Relaxed structures: Sn3Ge3N8

In Sn3Ge3N8, one Sn atom in 6 was replaced by Sb or Bi. All runs used one cell of 28 atoms, in which the atoms and the lattice relaxed.

Sb substituting for Sn in Sn3Ge3N8 (P-6), 1 in 6, relaxed in PBEsol (VASP):
28
Lattice="0 0 6.515 8.4467 0.0508 0 -4.1795 7.248 0" pbc="T T T"
N 3.036 0.223 0
N 6.788 2.487 0
Sn 0.393 2.814 0
N 2.944 4.675 0
N 0.021 4.82 0
Sn -1.905 5.504 0
Sb 1.512 6.18 0
N 6.079 0.062 1.618
Ge 2.895 1.208 1.63
Ge 5.996 1.927 1.625
N 1.249 2.021 1.633
N 4.238 2.468 1.617
Ge 3.846 4.272 1.643
N 5.409 5.247 1.632
N 3.037 0.232 3.257
N 6.788 2.46 3.257
Sn 0.389 2.839 3.257
N 2.947 4.643 3.257
N 0.005 4.824 3.257
Sn -1.896 5.514 3.257
Sn 1.512 6.169 3.257
N 6.079 0.062 4.897
Ge 2.895 1.208 4.885
Ge 5.996 1.927 4.89
N 1.249 2.021 4.882
N 4.238 2.468 4.898
Ge 3.846 4.272 4.872
N 5.409 5.247 4.883

Bi substituting for Sn in Sn3Ge3N8 (P-6), 1 in 6, spin-polarized, relaxed in PBEsol (VASP):
28
Lattice="0 0 6.517 8.3793 0.0022 0 -4.1881 7.3623 0" pbc="T T T"
N 2.935 0.196 0
N 6.7 2.461 0
Sn 0.368 2.863 0
N 2.873 4.56 0
N -0.105 4.826 0
Sn -1.979 5.571 0
Bi 1.471 6.309 0
Ge 2.816 1.179 1.642
N 1.212 2.074 1.64
N 4.184 2.417 1.648
Ge 3.776 4.214 1.633
N 5.296 5.253 1.644
N 6.204 0.118 1.72
Ge 5.962 1.943 1.66
N 2.912 0.193 3.258
N 6.729 2.65 3.258
Sn 0.443 2.991 3.258
N 2.857 4.589 3.258
N 0.033 4.974 3.258
Sn -1.91 5.535 3.258
Sn 1.583 6.266 3.258
N 6.204 0.118 4.797
Ge 2.816 1.179 4.875
Ge 5.962 1.943 4.857
N 1.212 2.074 4.877
N 4.184 2.417 4.869
Ge 3.776 4.214 4.884
N 5.296 5.253 4.873
